Relaxed structures: Ba4SrO5

In Ba4SrO5, every Ba atom was replaced by Ca, Cd or Ra. Each began in the structure of Ba4SrO5, and the atoms and the lattice relaxed within its symmetry.

Ba4SrO5 (I4/m), relaxed in AM05 (VASP):
{"group": "I4/m", "cell": {"a": 8.602, "c": 5.441}, "sites": [["Ba", "8h", 0.1019, 0.7024, 0.5], ["O", "2b", 0, 0, 0.5], ["O", "8h", 0.096, 0.713, 0], ["Sr", "2a", 0, 0, 0]]}

Ba4SrO5 (I4/m), relaxed in WC (SIESTA):
{"group": "I4/m", "cell": {"a": 8.581, "c": 5.432}, "sites": [["Ba", "8h", 0.1014, 0.7022, 0.5], ["O", "2b", 0, 0, 0.5], ["O", "8h", 0.0958, 0.7129, 0], ["Sr", "2a", 0, 0, 0]]}

Ca4SrO5 (I4/m), relaxed in PBEsol (our DFT code):
{"group": "I4/m", "cell": {"a": 7.65, "c": 4.855}, "sites": [["Ca", "8h", 0.1002, 0.698, 0.5], ["O", "2b", 0, 0, 0.5], ["O", "8h", 0.1053, 0.6908, 0], ["Sr", "2a", 0, 0, 0]]}

Ca4SrO5 (I4/m), relaxed in AM05 (VASP):
{"group": "I4/m", "cell": {"a": 7.679, "c": 4.876}, "sites": [["Ca", "8h", 0.0999, 0.6978, 0.5], ["O", "2b", 0, 0, 0.5], ["O", "8h", 0.1053, 0.6904, 0], ["Sr", "2a", 0, 0, 0]]}

Cd4SrO5 (I4/m), relaxed in PBEsol (our DFT code):
{"group": "I4/m", "cell": {"a": 7.492, "c": 4.843}, "sites": [["Cd", "8h", 0.1002, 0.6987, 0.5], ["O", "2b", 0, 0, 0.5], ["O", "8h", 0.1112, 0.688, 0], ["Sr", "2a", 0, 0, 0]]}

Cd4SrO5 (I4/m), relaxed in AM05 (VASP):
{"group": "I4/m", "cell": {"a": 7.532, "c": 4.87}, "sites": [["Cd", "8h", 0.1001, 0.6987, 0.5], ["O", "2b", 0, 0, 0.5], ["O", "8h", 0.1112, 0.6882, 0], ["Sr", "2a", 0, 0, 0]]}

Cd4SrO5 (I4/m), relaxed in WC (SIESTA):
{"group": "I4/m", "cell": {"a": 7.493, "c": 4.829}, "sites": [["Cd", "8h", 0.1003, 0.6982, 0.5], ["O", "2b", 0, 0, 0.5], ["O", "8h", 0.1103, 0.6886, 0], ["Sr", "2a", 0, 0, 0]]}

Ra4SrO5 (I4/m), relaxed in PBEsol (our DFT code):
{"group": "I4/m", "cell": {"a": 8.793, "c": 5.567}, "sites": [["O", "2b", 0, 0, 0.5], ["O", "8h", 0.0948, 0.722, 0], ["Ra", "8h", 0.1014, 0.7026, 0.5], ["Sr", "2a", 0, 0, 0]]}

Ra4SrO5 (I4/m), relaxed in AM05 (VASP):
{"group": "I4/m", "cell": {"a": 8.841, "c": 5.592}, "sites": [["O", "2b", 0, 0, 0.5], ["O", "8h", 0.0951, 0.7213, 0], ["Ra", "8h", 0.1028, 0.7031, 0.5], ["Sr", "2a", 0, 0, 0]]}

Ra4SrO5 (I4/m), held on the lattice of Ba4SrO5, relaxed in r2SCAN (our DFT code):
{"group": "I4/m", "cell": {"a": 8.649, "c": 5.472}, "sites": [["O", "2b", 0, 0, 0.5], ["O", "8h", 0.0976, 0.7242, 0], ["Ra", "8h", 0.098, 0.701, 0.5], ["Sr", "2a", 0, 0, 0]]}

Ra4SrO5 (I4/m), held on the lattice of Ba4SrO5, relaxed in PBEsol (our DFT code):
{"group": "I4/m", "cell": {"a": 8.568, "c": 5.421}, "sites": [["O", "2b", 0, 0, 0.5], ["O", "8h", 0.1011, 0.7263, 0], ["Ra", "8h", 0.0965, 0.6999, 0.5], ["Sr", "2a", 0, 0, 0]]}

Ra4SrO5 (I4/m), held on the lattice of Ba4SrO5, relaxed in AM05 (VASP):
{"group": "I4/m", "cell": {"a": 8.602, "c": 5.441}, "sites": [["O", "2b", 0, 0, 0.5], ["O", "8h", 0.0992, 0.7242, 0], ["Ra", "8h", 0.0977, 0.7007, 0.5], ["Sr", "2a", 0, 0, 0]]}
